Relaxed structures: SiGe

One point defect at a time was put into SiGe: Si-on-Ge antisite; Ar interstitial. The perfect cell has 36 atoms. Its lattice was held, and the atoms relaxed.

A neutral Si-on-Ge antisite in SiGe (P63mc), 36-atom cell, relaxed in r2SCAN (VASP):
{"group": "R3m", "cell": {"a": 11.71, "c": 19.355}, "sites": [["Ge", "3a", 0, 0, 0.3888], ["Ge", "3a", 0, 0, 0.7221], ["Ge", "9b", 0.2218, 0.1109, 0.2217], ["Ge", "9b", 0.2218, 0.1109, 0.8891], ["Ge", "9b", 0.2222, 0.1111, 0.5554], ["Ge", "18c", 0.0001, 0.333, 0.0554], ["Si", "3a", 0, 0, 0.0555], ["Si", "3a", 0, 0, 0.2642], ["Si", "3a", 0, 0, 0.5974], ["Si", "3a", 0, 0, 0.9325], ["Si", "9b", 0.2192, 0.1096, 0.0967], ["Si", "9b", 0.222, 0.111, 0.7643], ["Si", "9b", 0.2222, 0.1111, 0.4307], ["Si", "18c", 0, 0.3332, 0.2639]]}

A neutral Si-on-Ge antisite in SiGe (P63mc), 36-atom cell, relaxed in PBEsol (VASP):
{"group": "R3m", "cell": {"a": 11.698, "c": 19.323}, "sites": [["Ge", "3a", 0, 0, 0.3888], ["Ge", "3a", 0, 0, 0.7221], ["Ge", "9b", 0.2218, 0.1109, 0.8891], ["Ge", "9b", 0.2218, 0.1109, 0.2217], ["Ge", "9b", 0.2222, 0.1111, 0.5554], ["Ge", "18c", 0.0001, 0.333, 0.0554], ["Si", "3a", 0, 0, 0.0556], ["Si", "3a", 0, 0, 0.2642], ["Si", "3a", 0, 0, 0.5974], ["Si", "3a", 0, 0, 0.9326], ["Si", "9b", 0.2193, 0.1096, 0.0967], ["Si", "9b", 0.222, 0.111, 0.7643], ["Si", "9b", 0.2222, 0.1111, 0.4307], ["Si", "18c", 0, 0.3331, 0.2639]]}

A neutral Ar interstitial in SiGe (P63mc), 36-atom cell, relaxed in r2SCAN (VASP):
{"group": "R3m", "cell": {"a": 11.71, "c": 19.355}, "sites": [["Ar", "3a", 0, 0, 0.7712], ["Ge", "9b", 0.1081, 0.2162, 0.3305], ["Ge", "9b", 0.1098, 0.5549, 0.6666], ["Ge", "9b", 0.1106, 0.5553, 0.3343], ["Ge", "9b", 0.2153, 0.4306, 0.5029], ["Ge", "9b", 0.2222, 0.1111, 0.4999], ["Ge", "9b", 0.2222, 0.1111, 0.165], ["Si", "9b", 0.1074, 0.2149, 0.5445], ["Si", "9b", 0.1085, 0.5543, 0.5425], ["Si", "9b", 0.1103, 0.2206, 0.2065], ["Si", "9b", 0.2159, 0.4318, 0.3746], ["Si", "9b", 0.2213, 0.1107, 0.3752], ["Si", "9b", 0.2217, 0.1108, 0.0407]]}

A neutral Ar interstitial in SiGe (P63mc), 36-atom cell, relaxed in PBEsol (VASP):
{"group": "R3m", "cell": {"a": 11.698, "c": 19.323}, "sites": [["Ar", "3a", 0, 0, 0.1047], ["Ge", "9b", 0.1082, 0.2163, 0.6637], ["Ge", "9b", 0.1097, 0.5548, 0.9997], ["Ge", "9b", 0.1111, 0.5555, 0.6681], ["Ge", "9b", 0.2152, 0.4304, 0.8364], ["Ge", "9b", 0.2221, 0.4443, 0.1648], ["Ge", "9b", 0.2222, 0.4444, 0.4998], ["Si", "9b", 0.1072, 0.2143, 0.8782], ["Si", "9b", 0.109, 0.5545, 0.8755], ["Si", "9b", 0.1103, 0.2206, 0.5397], ["Si", "9b", 0.216, 0.4321, 0.7083], ["Si", "9b", 0.2213, 0.1107, 0.7085], ["Si", "9b", 0.2216, 0.1108, 0.3738]]}
